Relaxed structures: Zr3VC2

One point defect at a time was put into Zr3VC2: C vacancy; V vacancy; Zr interstitial. The perfect cell has 36 atoms. Its lattice was held, and the atoms relaxed.

Zr3VC2 (P63/mmc), spin-polarized, not the ground state, relaxed in r2SCAN:
{"group": "P6_3/mmc", "cell": {"a": 3.303, "c": 19.81}, "sites": [["C", "4f", "1/3", "2/3", 0.0706], ["V", "2b", 0, 0, 0.25], ["Zr", "2a", 0, 0, 0], ["Zr", "4f", "1/3", "2/3", 0.6345]]}

Zr3VC2 (P63/mmc), spin-polarized, not the ground state, relaxed in PBEsol:
{"group": "P6_3/mmc", "cell": {"a": 3.248, "c": 19.62}, "sites": [["C", "4f", "1/3", "2/3", 0.5712], ["V", "2b", 0, 0, 0.25], ["Zr", "2a", 0, 0, 0], ["Zr", "4f", "1/3", "2/3", 0.1355]]}

A neutral C vacancy in Zr3VC2 (P63/mmc), 36-atom cell, spin-polarized, not the ground state, relaxed in r2SCAN (doubtful: the cells may differ in a second way, such as a distortion that only some of them made, so their differences needn't come from the stated change):
{"group": "P31m", "cell": {"a": 5.72, "c": 19.81}, "sites": [["C", "1a", 0, 0, 0.0718], ["C", "2b", "1/3", "2/3", 0.0714], ["C", "2b", "1/3", "2/3", 0.429], ["C", "3c", 0, 0.3378, 0.9302], ["C", "3c", 0, 0.3384, 0.568], ["V", "3c", 0, 0.6661, 0.2513], ["V", "3c", 0, 0.7411, 0.7496], ["Zr", "1a", 0, 0, 0.627], ["Zr", "1a", 0, 0, 0.8726], ["Zr", "2b", "1/3", "2/3", 0.6375], ["Zr", "2b", "1/3", "2/3", 0.8653], ["Zr", "3c", 0, 0.3336, 0.1362], ["Zr", "3c", 0, 0.3446, 0.3603], ["Zr", "3c", 0, 0.6512, 0.5003], ["Zr", "3c", 0, 0.6653, 0.002]]}

A neutral C vacancy in Zr3VC2 (P63/mmc), 36-atom cell, spin-polarized, not the ground state, relaxed in PBEsol (doubtful: the cells may differ in a second way, such as a distortion that only some of them made, so their differences needn't come from the stated change):
{"group": "P31m", "cell": {"a": 5.626, "c": 19.62}, "sites": [["C", "1a", 0, 0, 0.9275], ["C", "2b", "1/3", "2/3", 0.5719], ["C", "2b", "1/3", "2/3", 0.9275], ["C", "3c", 0, 0.6608, 0.4314], ["C", "3c", 0, 0.6619, 0.0699], ["V", "3c", 0, 0.2582, 0.2501], ["V", "3c", 0, 0.3361, 0.749], ["Zr", "1a", 0, 0, 0.1292], ["Zr", "1a", 0, 0, 0.3716], ["Zr", "2b", "1/3", "2/3", 0.1365], ["Zr", "2b", "1/3", "2/3", 0.3616], ["Zr", "3c", 0, 0.3343, 0.9985], ["Zr", "3c", 0, 0.3467, 0.4998], ["Zr", "3c", 0, 0.6592, 0.6399], ["Zr", "3c", 0, 0.6672, 0.8631]]}

A neutral Zr interstitial in Zr3VC2 (P63/mmc), 36-atom cell, spin-polarized, not the ground state, relaxed in r2SCAN:
{"group": "P-62m", "cell": {"a": 5.72, "c": 19.81}, "sites": [["C", "2e", 0, 0, 0.1883], ["C", "4h", "1/3", "2/3", 0.189], ["C", "6i", 0, 0.3335, 0.3279], ["V", "3f", 0, 0.5425, 0], ["V", "3g", 0, 0.6639, 0.5], ["Zr", "1a", 0, 0, 0], ["Zr", "2e", 0, 0, 0.3915], ["Zr", "4h", "1/3", "2/3", 0.3911], ["Zr", "6i", 0, 0.3354, 0.1285], ["Zr", "6i", 0, 0.6671, 0.2596]]}

A neutral Zr interstitial in Zr3VC2 (P63/mmc), 36-atom cell, spin-polarized, not the ground state, relaxed in PBEsol:
{"group": "P-62m", "cell": {"a": 5.626, "c": 19.62}, "sites": [["C", "2e", 0, 0, 0.3118], ["C", "4h", "1/3", "2/3", 0.3113], ["C", "6i", 0, 0.6666, 0.1716], ["V", "3f", 0, 0.3362, 0], ["V", "3g", 0, 0.4554, 0.5], ["Zr", "1b", 0, 0, 0.5], ["Zr", "2e", 0, 0, 0.1079], ["Zr", "4h", "1/3", "2/3", 0.1083], ["Zr", "6i", 0, 0.3331, 0.2412], ["Zr", "6i", 0, 0.665, 0.3734]]}
